Mg3SeTe2 (P-3m1)

Mg3SeTe2 was built from Cd3SeTe2 (P-3m1; itself made from CdTe by substitution) by replacing Cd by Hg, then replacing Hg by Mg.

How was it computed?
The geometry is from PBEsol (VASP, 450 eV cutoff) under symmetry constraints. Single-point runs followed with r2SCAN (VASP) and revPBE (GPAW). Values from the machine-learned potential PET-OMat-S follow a separate relaxation.

Computing times, on virtual CPUs of a shared server
Method | k-points | One run
PBEsol (VASP) | 12×12×4 | not given
revPBE (GPAW) | 12×12×4 | 4.9 min on 2 CPUs
r2SCAN (VASP) | 12×12×4 | not given
PET-OMat-S | n/a | under 1 s on 1 CPU
One run is the wall time to compute the 6-atom cell from scratch, at fixed geometry with those k-points, plus any analysis of its bands, orbitals and charges, which differs between methods.

Spin-orbit coupling is left out of the properties listed below, though the crystal holds Te.

Where are the atoms?
Trigonal, P-3m1 (No. 164), with a = 4.072 Å, c = 9.974 Å
Se 1b (0, 0, 1/2)
Mg 2d (1/3, 2/3, 0.348), 1a (0, 0, 0)
Te 2d (2/3, 1/3, 0.174)

What is known of its stability?
At 0 K, PBEsol finds no imaginary vibration at the zone centre.

What does the calculation predict?
Property | PBEsol | PET-OMat-S | r2SCAN | revPBE
Band gap (eV) | 0.46 | n/a | 1.01 | 0.59
Formation energy (eV/atom) | −0.948 | −0.931 | n/a | n/a
Volume per atom (Å³) | 23.87 | 24.71 | n/a | n/a
Bulk modulus (GPa) | 54 | 50 | n/a | n/a
Harmonic-mean electron mass (m_e) | 0.233 | n/a | 0.252 | 0.240
Harmonic-mean hole mass (m_e) | 0.31 | n/a | 0.37 | 0.34
Shear modulus (GPa) | 36 | 33 | n/a | n/a
Highest TO phonon at Γ (cm⁻¹) | 290 | 281 | n/a | n/a

In PBEsol the gap is indirect; the valence edge is mainly Te p; the conduction edge is mainly Mg s.